Relaxed structures: KNaCu2Te2

In KNaCu2Te2, a fraction x of the Te atoms was replaced by Se. Every composition used one cell of 12 atoms with 4 of these sites, and the atoms and the lattice relaxed.

KNaCu2Te2 (C2/m), relaxed in HSE06:
{"group": "C2/m", "cell": {"a": 7.713, "b": 4.454, "c": 9.315, "beta": 90.0}, "sites": [["Cu", "4i", 0.1667, 0.5, 0.719], ["K", "2a", 0, 0, 0], ["Na", "2c", 0, 0, 0.5], ["Te", "4i", 0.1667, 0.5, 0.2712]]}

KNaCu2Te2 (C2/m), relaxed in PBEsol:
{"group": "C2/m", "cell": {"a": 7.574, "b": 4.377, "c": 9.239, "beta": 90.02}, "sites": [["Cu", "4i", 0.1668, 0.5, 0.7207], ["K", "2a", 0, 0, 0], ["Na", "2c", 0, 0, 0.5], ["Te", "4i", 0.1667, 0.5, 0.2699]]}

KNaCu2Te2 (C2/m), relaxed in r2SCAN:
{"group": "C2/m", "cell": {"a": 7.644, "b": 4.416, "c": 9.297, "beta": 90.01}, "sites": [["Cu", "4i", 0.1667, 0.5, 0.721], ["K", "2a", 0, 0, 0], ["Na", "2c", 0, 0, 0.5], ["Te", "4i", 0.1667, 0.5, 0.2706]]}

KNaCu2Te2 (C2/m), relaxed in r2SCAN+D3(BJ):
{"group": "C2/m", "cell": {"a": 7.609, "b": 4.395, "c": 9.044, "beta": 90.01}, "sites": [["Cu", "4i", 0.1667, 0.5, 0.7185], ["K", "2a", 0, 0, 0], ["Na", "2c", 0, 0, 0.5], ["Te", "4i", 0.1667, 0.5, 0.2711]]}

K2Na2Cu4Te3Se (Cm), relaxed in PBEsol:
{"group": "Cm", "cell": {"a": 19.774, "b": 4.31, "c": 7.462, "beta": 112.1}, "sites": [["Cu", "2a", 0.1385, 0, 0.8181], ["Cu", "2a", 0.1391, 0.5, 0.2901], ["Cu", "2a", 0.359, 0, 0.6929], ["Cu", "2a", 0.362, 0.5, 0.1958], ["K", "2a", 0.002, 0.5, 0.5085], ["K", "2a", 0.0034, 0, 0.9975], ["Na", "2a", 0.2478, 0.5, 0.7561], ["Na", "2a", 0.2479, 0, 0.2417], ["Se", "2a", 0.1348, 0.5, 0.9659], ["Te", "2a", 0.1351, 0, 0.4686], ["Te", "2a", 0.3639, 0.5, 0.5313], ["Te", "2a", 0.3665, 0, 0.0336]]}

K2Na2Cu4Te3Se (Cm), relaxed in r2SCAN:
{"group": "Cm", "cell": {"a": 19.874, "b": 4.349, "c": 7.53, "beta": 112.2}, "sites": [["Cu", "2a", 0.1382, 0, 0.8043], ["Cu", "2a", 0.1407, 0.5, 0.3069], ["Cu", "2a", 0.3608, 0, 0.7098], ["Cu", "2a", 0.3614, 0.5, 0.1818], ["K", "2a", 0.4965, 0.5, 0.0027], ["K", "2a", 0.4979, 0, 0.4913], ["Na", "2a", 0.2522, 0.5, 0.7583], ["Na", "2a", 0.2524, 0, 0.2441], ["Se", "2a", 0.3647, 0, 0.0334], ["Te", "2a", 0.1342, 0.5, 0.967], ["Te", "2a", 0.1364, 0, 0.4692], ["Te", "2a", 0.3646, 0.5, 0.5312]]}

K2Na2Cu4Te3Se (Cm), relaxed in r2SCAN+D3(BJ):
{"group": "Cm", "cell": {"a": 19.408, "b": 4.329, "c": 7.495, "beta": 112.66}, "sites": [["Cu", "2a", 0.1389, 0, 0.8051], ["Cu", "2a", 0.1426, 0.5, 0.3087], ["Cu", "2a", 0.3596, 0, 0.708], ["Cu", "2a", 0.3604, 0.5, 0.1813], ["K", "2a", 0.4963, 0.5, 0.0036], ["K", "2a", 0.4979, 0, 0.4901], ["Na", "2a", 0.2523, 0.5, 0.7594], ["Na", "2a", 0.2524, 0, 0.2433], ["Se", "2a", 0.3642, 0, 0.0329], ["Te", "2a", 0.1339, 0.5, 0.9668], ["Te", "2a", 0.1372, 0, 0.47], ["Te", "2a", 0.3644, 0.5, 0.5309]]}

KNaCu2TeSe (C2/m), relaxed in PBEsol:
{"group": "C2/m", "cell": {"a": 19.616, "b": 4.234, "c": 7.336, "beta": 111.85}, "sites": [["Cu", "4i", 0.1106, 0.5, 0.9309], ["Cu", "4i", 0.1126, 0, 0.4627], ["K", "4i", 0.2487, 0.5, 0.7601], ["Na", "2a", 0, 0, 0], ["Na", "2d", 0, 0.5, 0.5], ["Se", "4i", 0.1148, 0, 0.7849], ["Te", "4i", 0.1161, 0.5, 0.2826]]}

KNaCu2TeSe (C2/m), relaxed in r2SCAN:
{"group": "C2/m", "cell": {"a": 19.672, "b": 4.273, "c": 7.401, "beta": 111.98}, "sites": [["Cu", "4i", 0.1104, 0.5, 0.9308], ["Cu", "4i", 0.1122, 0, 0.4621], ["K", "4i", 0.2486, 0.5, 0.7607], ["Na", "2a", 0, 0, 0], ["Na", "2d", 0, 0.5, 0.5], ["Se", "4i", 0.1141, 0, 0.7839], ["Te", "4i", 0.1156, 0.5, 0.2823]]}

KNaCu2TeSe (C2/m), relaxed in r2SCAN+D3(BJ):
{"group": "C2/m", "cell": {"a": 19.224, "b": 4.253, "c": 7.367, "beta": 112.45}, "sites": [["Cu", "4i", 0.1089, 0.5, 0.9297], ["Cu", "4i", 0.1115, 0, 0.4609], ["K", "4i", 0.2485, 0.5, 0.7626], ["Na", "2a", 0, 0, 0], ["Na", "2d", 0, 0.5, 0.5], ["Se", "4i", 0.1133, 0, 0.7829], ["Te", "4i", 0.1158, 0.5, 0.2823]]}

K2Na2Cu4TeSe3 (Cm), relaxed in PBEsol:
{"group": "Cm", "cell": {"a": 19.395, "b": 4.169, "c": 7.22, "beta": 111.78}, "sites": [["Cu", "2a", 0.1377, 0, 0.8182], ["Cu", "2a", 0.1384, 0.5, 0.2885], ["Cu", "2a", 0.3607, 0, 0.6944], ["Cu", "2a", 0.3633, 0.5, 0.1974], ["K", "2a", 0.4963, 0, 0.5019], ["K", "2a", 0.4975, 0.5, 0.9925], ["Na", "2a", 0.2528, 0, 0.2474], ["Na", "2a", 0.2529, 0.5, 0.7604], ["Se", "2a", 0.1345, 0.5, 0.9643], ["Se", "2a", 0.3647, 0.5, 0.532], ["Se", "2a", 0.3659, 0, 0.0333], ["Te", "2a", 0.1353, 0, 0.4697]]}

K2Na2Cu4TeSe3 (Cm), relaxed in r2SCAN:
{"group": "Cm", "cell": {"a": 19.418, "b": 4.206, "c": 7.283, "beta": 111.96}, "sites": [["Cu", "2a", 0.1382, 0, 0.8186], ["Cu", "2a", 0.1388, 0.5, 0.2892], ["Cu", "2a", 0.3602, 0, 0.6939], ["Cu", "2a", 0.3629, 0.5, 0.197], ["K", "2a", 0.4963, 0, 0.5022], ["K", "2a", 0.4975, 0.5, 0.9921], ["Na", "2a", 0.2528, 0, 0.2471], ["Na", "2a", 0.2529, 0.5, 0.7606], ["Se", "2a", 0.1354, 0.5, 0.9655], ["Se", "2a", 0.364, 0.5, 0.5312], ["Se", "2a", 0.3652, 0, 0.0325], ["Te", "2a", 0.1358, 0, 0.4701]]}

K2Na2Cu4TeSe3 (Cm), relaxed in r2SCAN+D3(BJ):
{"group": "Cm", "cell": {"a": 18.99, "b": 4.186, "c": 7.25, "beta": 112.39}, "sites": [["Cu", "2a", 0.139, 0, 0.8191], ["Cu", "2a", 0.1398, 0.5, 0.2906], ["Cu", "2a", 0.3588, 0, 0.6925], ["Cu", "2a", 0.3624, 0.5, 0.1964], ["K", "2a", 0.4962, 0, 0.5031], ["K", "2a", 0.4975, 0.5, 0.9912], ["Na", "2a", 0.2529, 0, 0.2464], ["Na", "2a", 0.253, 0.5, 0.7614], ["Se", "2a", 0.1359, 0.5, 0.9661], ["Se", "2a", 0.3633, 0.5, 0.5304], ["Se", "2a", 0.3652, 0, 0.0324], ["Te", "2a", 0.1361, 0, 0.4703]]}

KNaCu2Se2 (P-3m1), relaxed in HSE06:
{"group": "P-3m1", "cell": {"a": 4.17, "c": 8.923}, "sites": [["Cu", "2d", "1/3", "2/3", 0.2779], ["K", "1a", 0, 0, 0], ["Na", "1b", 0, 0, 0.5], ["Se", "2d", "1/3", "2/3", 0.7286]]}

KNaCu2Se2 (started in P-3m1), relaxed in r2SCAN+D3(BJ):
{"group": "C2/m", "cell": {"a": 7.116, "b": 4.111, "c": 8.69, "beta": 90.01}, "sites": [["Cu", "4i", 0.1668, 0.5, 0.7221], ["K", "2a", 0, 0, 0], ["Na", "2c", 0, 0, 0.5], ["Se", "4i", 0.1667, 0.5, 0.272]]}
